ZrMo3S8 (Pmm2)

The starting structure is that of MoS2 (P6_3/mmc), with 1/4 of the Mo replaced by Zr in one ordered arrangement.

Method
GPAW relaxed the cell in PBE+D3(BJ), with GPAW's PBE PAW data sets, plane waves to 550 eV, Gaussian smearing of 0.1 eV, D3(BJ) dispersion.

Computing times, on virtual CPUs of a shared server
Method | k-points | One run
PBE+D3(BJ) (GPAW) | 11×3×6 | 3 min on 8 CPUs
One run is the wall time to compute the 12-atom cell from scratch, at fixed geometry with those k-points, plus any analysis of its bands, orbitals and charges, which differs between methods.

The density of states is a broadened average over interpolated bands, and can be 20% or more from the value at the Fermi level itself. The formation energy's elemental references include the S8 molecule. The k-mesh alone can make changes of about 3% in the density of states, so its trend here is hardly resolved. A review of the runs doubts the density of states, as the average over energy may be far from the value at the Fermi level itself, and can even change the other way.

Properties
Formation energy (eV/atom): PBE+D3(BJ) gives −1.061
Volume per atom (Å³): PBE+D3(BJ) gives 18.10
Density of states within 0.4 eV of E_F (states/eV per atom): PBE+D3(BJ) gives 0.30

It has no band gap in PBE+D3(BJ), and the states at the Fermi level are mainly Mo d and S p.

Structure
The crystal is orthorhombic (Pmm2). Its primitive cell in POSCAR format:
ZrMo3S8
1.0
0 3.2274 0
0 0 11.9482
5.6338 0 0
S Zr Mo
8 1 3
Direct
0.5 0.3621 0.8452
0.5 0.1284 0.1663
0.5 0.6379 0.8452
0.5 0.8716 0.1663
0 0.37 0.3184
0 0.1283 0.666
0 0.63 0.3184
0 0.8717 0.666
0 0.5 0.6785
0.5 0 0.8333
0.5 0.5 0.1633
0 0 0.3333